Relaxed structures: Hf2Cr3Mn

In Hf2Cr3Mn, one Hf atom in 8 was replaced by Zr or Ta. All runs used one cell of 24 atoms, in which the atoms and the lattice relaxed.

Hf2Cr3Mn (R-3m), relaxed in HSE06:
{"group": "R-3m", "cell": {"a": 4.952, "c": 12.064}, "sites": [["Cr", "9d", 0, 0.5, 0.5], ["Hf", "6c", 0, 0, 0.3745], ["Mn", "3a", 0, 0, 0]]}

Hf2Cr3Mn (R-3m), relaxed in HISS:
{"group": "R-3m", "cell": {"a": 4.941, "c": 11.989}, "sites": [["Cr", "9d", 0, 0.5, 0.5], ["Hf", "6c", 0, 0, 0.3745], ["Mn", "3a", 0, 0, 0]]}

Zr substituting for Hf in Hf2Cr3Mn (R-3m), 1 in 8, relaxed in r2SCAN:
{"group": "R3m", "cell": {"a": 9.931, "c": 12.172}, "sites": [["Cr", "9b", 0.0834, 0.1669, 0.166], ["Cr", "9b", 0.1663, 0.0832, 0.8334], ["Cr", "18c", 0.0002, 0.2507, 0.5003], ["Hf", "3a", 0, 0, 0.6257], ["Hf", "9b", 0, 0.5, 0.3746], ["Hf", "9b", 0.0003, 0.5001, 0.6254], ["Mn", "3a", 0, 0, 0.9999], ["Mn", "9b", 0.1672, 0.3344, 0.3334], ["Zr", "3a", 0, 0, 0.3744]]}

Zr substituting for Hf in Hf2Cr3Mn (R-3m), 1 in 8, relaxed in PBEsol:
{"group": "R3m", "cell": {"a": 9.858, "c": 12.11}, "sites": [["Cr", "9b", 0.0834, 0.1669, 0.1661], ["Cr", "9b", 0.1664, 0.0832, 0.8334], ["Cr", "18c", 0.0002, 0.2507, 0.5003], ["Hf", "3a", 0, 0, 0.6256], ["Hf", "9b", 0, 0.5, 0.3746], ["Hf", "9b", 0.0001, 0.5001, 0.6254], ["Mn", "3a", 0, 0, 0.9999], ["Mn", "9b", 0.1671, 0.3343, 0.3334], ["Zr", "3a", 0, 0, 0.3744]]}

Zr substituting for Hf in Hf2Cr3Mn (R-3m), 1 in 8, relaxed in HSE06:
{"group": "R3m", "cell": {"a": 9.911, "c": 12.07}, "sites": [["Cr", "9b", 0.0831, 0.1662, 0.1665], ["Cr", "9b", 0.1668, 0.0834, 0.8338], ["Cr", "18c", 0.083, 0.4161, 0.1665], ["Hf", "3a", 0, 0, 0.3745], ["Hf", "9b", 0.1667, 0.3334, 0.9588], ["Hf", "9b", 0.1667, 0.3334, 0.7079], ["Mn", "3a", 0, 0, 0.9999], ["Mn", "9b", 0.0008, 0.5004, 0], ["Zr", "3a", 0, 0, 0.6256]]}

Zr substituting for Hf in Hf2Cr3Mn (R-3m), 1 in 8, relaxed in HISS:
{"group": "R3m", "cell": {"a": 9.89, "c": 11.995}, "sites": [["Cr", "9b", 0.083, 0.1659, 0.1665], ["Cr", "9b", 0.167, 0.0835, 0.8339], ["Cr", "18c", 0.0831, 0.4159, 0.1665], ["Hf", "3a", 0, 0, 0.3744], ["Hf", "9b", 0.1667, 0.3334, 0.9588], ["Hf", "9b", 0.1668, 0.3335, 0.7079], ["Mn", "3a", 0, 0, 0.9996], ["Mn", "9b", 0.0008, 0.5004, 0.0001], ["Zr", "3a", 0, 0, 0.6256]]}

Ta substituting for Hf in Hf2Cr3Mn (R-3m), 1 in 8, relaxed in r2SCAN:
{"group": "R3m", "cell": {"a": 9.892, "c": 12.125}, "sites": [["Cr", "9b", 0.083, 0.1661, 0.1681], ["Cr", "9b", 0.1679, 0.084, 0.833], ["Cr", "18c", 0.0851, 0.4177, 0.1661], ["Hf", "3a", 0, 0, 0.6248], ["Hf", "9b", 0.1667, 0.3334, 0.7079], ["Hf", "9b", 0.1671, 0.3341, 0.9589], ["Mn", "3a", 0, 0, 0.0003], ["Mn", "9b", 0.0015, 0.5007, 0.9999], ["Ta", "3a", 0, 0, 0.3748]]}

Ta substituting for Hf in Hf2Cr3Mn (R-3m), 1 in 8, relaxed in PBEsol:
{"group": "R3m", "cell": {"a": 9.822, "c": 12.07}, "sites": [["Cr", "9b", 0.083, 0.1661, 0.168], ["Cr", "9b", 0.1678, 0.0839, 0.8331], ["Cr", "18c", 0.085, 0.4177, 0.1661], ["Hf", "3a", 0, 0, 0.6248], ["Hf", "9b", 0.1667, 0.3334, 0.7079], ["Hf", "9b", 0.1671, 0.3342, 0.959], ["Mn", "3a", 0, 0, 0.0004], ["Mn", "9b", 0.0015, 0.5007, 0.9999], ["Ta", "3a", 0, 0, 0.3748]]}

Ta substituting for Hf in Hf2Cr3Mn (R-3m), 1 in 8, relaxed in HSE06:
{"group": "R3m", "cell": {"a": 9.876, "c": 12.024}, "sites": [["Cr", "9b", 0.0845, 0.1689, 0.1672], ["Cr", "9b", 0.1655, 0.0827, 0.8317], ["Cr", "18c", 0.0013, 0.2492, 0.5005], ["Hf", "3a", 0, 0, 0.375], ["Hf", "9b", 0.0001, 0.5001, 0.6254], ["Hf", "9b", 0.0004, 0.5002, 0.3744], ["Mn", "3a", 0, 0, 0.0008], ["Mn", "9b", 0.1674, 0.3348, 0.3331], ["Ta", "3a", 0, 0, 0.6253]]}

Ta substituting for Hf in Hf2Cr3Mn (R-3m), 1 in 8, relaxed in HISS:
{"group": "R3m", "cell": {"a": 9.887, "c": 11.911}, "sites": [["Cr", "9b", 0.087, 0.174, 0.1687], ["Cr", "9b", 0.1586, 0.0793, 0.8317], ["Cr", "18c", 0.0074, 0.252, 0.4997], ["Hf", "3a", 0, 0, 0.3762], ["Hf", "9b", 0.167, 0.3339, 0.9586], ["Hf", "9b", 0.1672, 0.3345, 0.7073], ["Mn", "3a", 0, 0, 0.0135], ["Mn", "9b", 0.1674, 0.3347, 0.3286], ["Ta", "3a", 0, 0, 0.6269]]}
